Relaxed structures: TaNbC

The outermost plane of Ta on both faces of a (11-20) film of TaNbC was replaced by V, Hf or W. The film has 18 atoms in its cell. They relaxed, at the in-plane lattice that an earlier step gave it.

A (11-20) film of TaNbC, about 9 Å thick, relaxed in PBEsol:
18
Lattice="4.9366 0 0 0 5.3738 0 0 0 20.7565" pbc="T T F"
Nb 3.784 0.954 6.581
C 0.016 2.692 6.572
Ta 1.175 4.422 6.623
Ta 1.272 1.765 8.021
Nb 3.653 3.606 8.014
C 4.933 0.001 8.073
Nb 3.703 0.904 9.592
C 4.935 2.684 9.583
Ta 1.213 4.467 9.6
Ta 1.213 1.78 11.157
Nb 3.703 3.59 11.165
C 4.935 5.371 11.173
Nb 3.653 0.92 12.743
C 4.933 2.688 12.684
Ta 1.272 4.452 12.735
Ta 1.175 1.735 14.133
C 0.016 0.005 14.184
Nb 3.784 3.641 14.176

A (11-20) film of TaNbC, about 9 Å thick, with V for the outermost Ta, spin-polarized, relaxed in PBEsol:
18
Lattice="4.9366 0 0 0 5.3738 0 0 0 20.612" pbc="T T F"
C 0.024 2.715 6.497
Nb 3.75 1.01 6.553
V 1.166 4.31 6.716
C 0.01 0 7.97
Ta 1.26 1.771 7.95
Nb 3.67 3.612 7.952
Nb 3.709 0.903 9.518
C 0.004 2.691 9.51
Ta 1.217 4.482 9.523
C 0.004 0.004 11.102
Ta 1.217 1.795 11.089
Nb 3.709 3.59 11.094
C 0.01 2.687 12.642
Nb 3.67 0.925 12.66
Ta 1.26 4.458 12.662
V 1.166 1.623 13.896
C 0.024 0.028 14.115
Nb 3.75 3.697 14.059

A (11-20) film of TaNbC, about 9 Å thick, with Hf for the outermost Ta, relaxed in PBEsol:
18
Lattice="4.9366 0 0 0 5.3738 0 0 0 20.612" pbc="T T F"
Hf 1.186 4.424 6.404
Nb 3.761 0.974 6.527
C 4.909 2.649 6.508
Ta 1.27 1.782 7.953
Nb 3.679 3.598 7.962
C 0.014 5.373 7.977
Nb 3.7 0.901 9.518
C 0.01 2.688 9.519
Ta 1.217 4.479 9.514
C 0.01 0.002 11.093
Ta 1.217 1.792 11.098
Nb 3.7 3.588 11.094
C 0.014 2.686 12.635
Nb 3.679 0.911 12.65
Ta 1.27 4.469 12.659
Nb 3.761 3.661 14.085
C 4.909 5.336 14.104
Hf 1.186 1.737 14.208

A (11-20) film of TaNbC, about 9 Å thick, with W for the outermost Ta, relaxed in PBEsol:
18
Lattice="4.9366 0 0 0 5.3738 0 0 0 20.612" pbc="T T F"
Nb 3.756 0.987 6.522
C 0.045 2.73 6.462
W 1.249 4.356 6.718
Ta 1.26 1.76 7.944
Nb 3.642 3.608 7.927
C 4.916 0.006 7.987
Nb 3.694 0.905 9.518
C 4.918 2.683 9.509
Ta 1.202 4.46 9.533
Ta 1.202 1.774 11.079
Nb 3.694 3.592 11.093
C 4.918 5.37 11.103
C 4.916 2.693 12.625
Nb 3.642 0.921 12.685
Ta 1.26 4.446 12.668
W 1.249 1.67 13.894
Nb 3.756 3.674 14.09
C 0.045 0.043 14.15
